Relaxed structures: ZrTi6Ge4

Films of ZrTi6Ge4 with (0001) faces were cut to different thicknesses. Each has the bulk's composition, and bare surfaces. Indices refer to the conventional cell of the ordered crystal (R-3m). The in-plane lattice was held at the bulk's, and all atoms relaxed.

ZrTi6Ge4 (R-3m), relaxed in PBEsol:
{"group": "R-3m", "cell": {"a": 5.397, "c": 21.069}, "sites": [["Ge", "6c", 0, 0, 0.1259], ["Ge", "6c", 0, 0, 0.3328], ["Ti", "18h", 0.0028, 0.5014, 0.1039], ["Zr", "3a", 0, 0, 0]]}

The (0001) surface of ZrTi6Ge4 (R-3m), 7.0 Å film, relaxed in r2SCAN:
11
Lattice="5.4607 0 0 -2.7304 4.7291 0 0 0 18.3067" pbc="T T F"
Ge 2.73 1.576 6.37
Ti 0 1.576 7.005
Ti -1.365 3.941 7.005
Ti 1.365 3.941 7.005
Ge 0 0 9.153
Zr 2.73 1.576 9.153
Ge 0 3.153 9.153
Ti 0 1.576 11.302
Ti -1.365 3.941 11.302
Ti 1.365 3.941 11.302
Ge 2.73 1.576 11.937

The (0001) surface of ZrTi6Ge4 (R-3m), 7.0 Å film, relaxed in PBEsol:
11
Lattice="5.3969 0 0 -2.6985 4.6739 0 0 0 18.3067" pbc="T T F"
Ge 2.698 1.558 6.383
Ti 0 1.558 7.014
Ti -1.349 3.895 7.014
Ti 1.349 3.895 7.014
Ge 0 0 9.153
Zr 2.698 1.558 9.153
Ge 0 3.116 9.153
Ti 0 1.558 11.292
Ti -1.349 3.895 11.292
Ti 1.349 3.895 11.292
Ge 2.698 1.558 11.924

The (0001) surface of ZrTi6Ge4 (R-3m), 14.0 Å film, relaxed in r2SCAN:
22
Lattice="5.4607 0 0 -2.7304 4.7291 0 0 0 25.3297" pbc="T T F"
Ge 2.73 1.576 6.34
Ti 0 1.578 7.005
Ti -1.364 3.94 7.005
Ti 1.364 3.94 7.005
Zr 2.73 1.576 9.11
Ge 0 0 9.157
Ge 0 3.153 9.164
Ti 0 1.57 11.359
Ti -1.371 3.944 11.359
Ti 1.371 3.944 11.359
Ge 2.73 1.576 11.785
Ge 0 3.153 13.545
Ti 1.359 0.785 13.971
Ti 4.101 0.785 13.971
Ti 2.73 3.16 13.971
Ge 0 0 16.173
Ge 2.73 1.576 16.166
Zr 0 3.153 16.22
Ti 1.366 0.789 18.325
Ti 4.094 0.789 18.325
Ti 2.73 3.151 18.325
Ge 0 3.153 18.989

The (0001) surface of ZrTi6Ge4 (R-3m), 14.0 Å film, relaxed in PBEsol:
22
Lattice="5.3969 0 0 -2.6985 4.6739 0 0 0 25.3297" pbc="T T F"
Ge 2.698 1.558 6.369
Ti 0 1.558 7.022
Ti -1.349 3.895 7.022
Ti 1.349 3.895 7.022
Zr 2.698 1.558 9.128
Ge 0 0 9.166
Ge 0 3.116 9.175
Ti 0 1.547 11.358
Ti -1.359 3.901 11.358
Ti 1.359 3.901 11.358
Ge 2.698 1.558 11.791
Ge 0 3.116 13.539
Ti 1.339 0.773 13.972
Ti 4.058 0.773 13.972
Ti 2.698 3.127 13.972
Ge 0 0 16.164
Ge 2.698 1.558 16.154
Zr 0 3.116 16.202
Ti 1.35 0.779 18.307
Ti 4.047 0.779 18.307
Ti 2.698 3.116 18.307
Ge 0 3.116 18.961

The (0001) surface of ZrTi6Ge4 (R-3m), 21.1 Å film, relaxed in r2SCAN:
33
Lattice="5.4607 0 0 -2.7304 4.7291 0 0 0 32.3528" pbc="T T F"
Ge 2.73 1.576 6.33
Ti 0 1.578 6.991
Ti -1.364 3.94 6.991
Ti 1.364 3.94 6.991
Ge 0 0 9.142
Zr 2.73 1.576 9.102
Ge 0 3.153 9.151
Ti 0 1.568 11.341
Ti -1.373 3.945 11.341
Ti 1.373 3.945 11.341
Ge 2.73 1.576 11.782
Ge 0 3.153 13.516
Ti 1.358 0.784 13.975
Ti 4.102 0.784 13.975
Ti 2.73 3.16 13.975
Ge 0 0 16.184
Ge 2.73 1.576 16.169
Zr 0 3.153 16.176
Ti 1.372 0.792 18.378
Ti 4.089 0.792 18.378
Ti 2.73 3.145 18.378
Ge 0 3.153 18.837
Ge 0 0 20.571
Ti 2.73 0.009 21.012
Ti 1.373 2.36 21.012
Ti 4.088 2.36 21.012
Ge 2.73 1.576 23.21
Ge 0 3.153 23.202
Zr 0 0 23.251
Ti -1.364 2.365 25.362
Ti 1.364 2.365 25.362
Ti 0 4.728 25.362
Ge 0 0 26.023

The (0001) surface of ZrTi6Ge4 (R-3m), 21.1 Å film, relaxed in PBEsol:
33
Lattice="5.3969 0 0 -2.6985 4.6739 0 0 0 32.3528" pbc="T T F"
Ge 2.698 1.558 6.371
Ti 0 1.558 7.021
Ti -1.349 3.895 7.021
Ti 1.349 3.895 7.021
Zr 2.698 1.558 9.131
Ge 0 0 9.164
Ge 0 3.116 9.174
Ti 0 1.545 11.354
Ti -1.36 3.901 11.354
Ti 1.36 3.901 11.354
Ge 2.698 1.558 11.797
Ge 0 3.116 13.526
Ti 1.339 0.773 13.984
Ti 4.058 0.773 13.984
Ti 2.698 3.128 13.984
Ge 0 0 16.187
Ge 2.698 1.558 16.166
Zr 0 3.116 16.176
Ti 1.359 0.785 18.368
Ti 4.038 0.785 18.368
Ti 2.698 3.104 18.368
Ge 0 3.116 18.827
Ge 0 0 20.556
Ti 2.698 0.013 20.999
Ti 1.36 2.331 20.999
Ti 4.037 2.331 20.999
Zr 0 0 23.222
Ge 2.698 1.558 23.189
Ge 0 3.116 23.179
Ti 2.698 0 25.332
Ti -1.349 2.337 25.332
Ti 1.349 2.337 25.332
Ge 0 0 25.982
